Relaxed structures: Ga3AlN3As

One point defect at a time was put into Ga3AlN3As: N vacancy (site 3 of 3); N-on-As antisite; Ga-on-As antisite. The perfect cell has 32 atoms. Its lattice was held, and the atoms relaxed.

Ga3AlN3As (P3m1), relaxed in PBE (VASP):
{"group": "P3m1", "cell": {"a": 3.348, "c": 11.502}, "sites": [["Al", "1c", "2/3", "1/3", 0.542], ["As", "1c", "2/3", "1/3", 0.3231], ["Ga", "1a", 0, 0, 0.2086], ["Ga", "1a", 0, 0, 0.7597], ["Ga", "1c", "2/3", "1/3", 0.9849], ["N", "1a", 0, 0, 0.0371], ["N", "1a", 0, 0, 0.584], ["N", "1c", "2/3", "1/3", 0.8107]]}

A neutral N vacancy (site 3 of 3) in Ga3AlN3As (P3m1), 32-atom cell, relaxed in PBE (VASP):
{"group": "P3m1", "cell": {"a": 6.696, "c": 11.502}, "sites": [["Al", "1b", "1/3", "2/3", 0.4547], ["Al", "3d", 0.3342, 0.1671, 0.4563], ["As", "1b", "1/3", "2/3", 0.6757], ["As", "3d", 0.2839, 0.142, 0.6804], ["Ga", "1a", 0, 0, 0.2358], ["Ga", "1a", 0, 0, 0.8736], ["Ga", "1b", "1/3", "2/3", 0.0099], ["Ga", "3d", 0.0003, 0.5001, 0.2364], ["Ga", "3d", 0.3355, 0.1677, 0.0086], ["Ga", "3d", 0.5067, 0.0134, 0.7889], ["N", "1a", 0, 0, 0.4127], ["N", "1b", "1/3", "2/3", 0.1857], ["N", "3d", 0.0006, 0.5003, 0.4136], ["N", "3d", 0.0011, 0.5005, 0.9592], ["N", "3d", 0.3339, 0.1669, 0.1859]]}

A neutral N-on-As antisite in Ga3AlN3As (P3m1), 32-atom cell, relaxed in PBE (VASP):
{"group": "P3m1", "cell": {"a": 6.696, "c": 11.502}, "sites": [["Al", "1a", 0, 0, 0.4606], ["Al", "3d", 0.5015, 0.003, 0.4595], ["As", "3d", 0.0024, 0.5012, 0.6764], ["Ga", "1a", 0, 0, 0.0135], ["Ga", "1c", "2/3", "1/3", 0.2379], ["Ga", "1c", "2/3", "1/3", 0.7912], ["Ga", "3d", 0.0035, 0.5018, 0.0115], ["Ga", "3d", 0.1519, 0.3038, 0.7829], ["Ga", "3d", 0.1665, 0.333, 0.2401], ["N", "1a", 0, 0, 0.189], ["N", "1a", 0, 0, 0.7235], ["N", "1c", "2/3", "1/3", 0.4139], ["N", "1c", "2/3", "1/3", 0.9618], ["N", "3d", 0.0011, 0.5005, 0.1881], ["N", "3d", 0.1653, 0.3305, 0.419], ["N", "3d", 0.1661, 0.3321, 0.9587]]}

A neutral Ga-on-As antisite in Ga3AlN3As (P3m1), 32-atom cell, relaxed in PBE (VASP):
{"group": "P3m1", "cell": {"a": 6.696, "c": 11.502}, "sites": [["Al", "1a", 0, 0, 0.4487], ["Al", "3d", 0.0011, 0.5006, 0.458], ["As", "3d", 0.008, 0.504, 0.6795], ["Ga", "1a", 0, 0, 0.0195], ["Ga", "1a", 0, 0, 0.6582], ["Ga", "1c", "2/3", "1/3", 0.2414], ["Ga", "1c", "2/3", "1/3", 0.7872], ["Ga", "3d", 0.156, 0.3121, 0.7973], ["Ga", "3d", 0.1682, 0.3365, 0.2392], ["Ga", "3d", 0.501, 0.0019, 0.0156], ["N", "1a", 0, 0, 0.1926], ["N", "1c", "2/3", "1/3", 0.4167], ["N", "1c", "2/3", "1/3", 0.9603], ["N", "3d", 0.167, 0.334, 0.9676], ["N", "3d", 0.1687, 0.3375, 0.4126], ["N", "3d", 0.501, 0.0019, 0.1887]]}
